Relaxed structures: YCrO4

In YCrO4, one Y atom in 4 was replaced by Ca or La. All runs used one cell of 24 atoms, in which the atoms and the lattice relaxed.

YCrO4 (I41/a), spin-polarized, relaxed in PBE (Quantum ESPRESSO):
{"group": "I4_1/a", "origin": 2, "cell": {"a": 5.039, "c": 11.329}, "sites": [["Cr", "4a", 0, 0.25, 0.125], ["O", "16f", 0.1422, 0.493, 0.7977], ["Y", "4b", 0, 0.25, 0.625]]}

Ca substituting for Y in YCrO4 (I41/a), 1 in 4, spin-polarized, relaxed in PBE (Quantum ESPRESSO):
24
Lattice="-2.5228 -2.5235 -5.7065 2.5228 2.5235 -5.7065 5.0458 -5.0473 0" pbc="T T T"
O 1.251 -1.863 -9.482
O 3.745 -3.227 -9.432
Cr 5.043 -2.525 -8.552
O 0.693 -3.826 -7.695
O -0.698 -1.225 -7.695
O 5.712 -3.775 -7.643
O 4.374 -1.275 -7.643
O 3.227 -3.838 -6.597
O 1.803 -1.269 -6.56
Cr 2.514 -7.551 -5.709
Cr 2.526 -2.547 -5.709
Y 0.01 -0.005 -5.71
Y 5.03 0.001 -5.71
O 1.259 -3.27 -4.847
O 6.26 -3.208 -4.833
O -1.264 -1.78 -4.847
O 3.826 -1.843 -4.833
O 1.266 -0.663 -3.776
O 3.818 -4.347 -3.725
Ca -0.003 -2.525 -2.857
Y 5.043 -2.525 -2.856
Cr 2.52 -0.002 -2.868
O 4.336 -3.736 -0.891
O 0.714 -1.257 -0.853

La substituting for Y in YCrO4 (I41/a), 1 in 4, spin-polarized, relaxed in PBE (Quantum ESPRESSO):
24
Lattice="-2.5387 -2.5417 -5.755 2.5387 2.5417 -5.755 5.0817 -5.0877 0" pbc="T T T"
O 1.278 -1.897 -9.581
O 3.761 -3.252 -9.482
Cr 5.081 -2.545 -8.624
O 0.687 -3.873 -7.79
O -0.685 -1.213 -7.79
O 5.751 -3.809 -7.675
O 4.41 -1.281 -7.675
O 3.243 -3.873 -6.652
O 1.783 -1.281 -6.589
Cr 2.529 -7.602 -5.759
Y 5.07 -5.054 -5.753
Cr 2.555 -2.572 -5.759
Y 5.091 -0.035 -5.753
O 1.273 -3.329 -4.9
O 6.304 -3.218 -4.879
O 3.857 -1.872 -4.879
O -1.271 -1.757 -4.9
O 1.263 -0.647 -3.826
O 3.862 -4.38 -3.727
La 0.001 -2.543 -2.877
Y 5.081 -2.545 -2.877
Cr 2.54 -0.001 -2.887
O 4.38 -3.759 -0.897
O 0.758 -1.263 -0.834
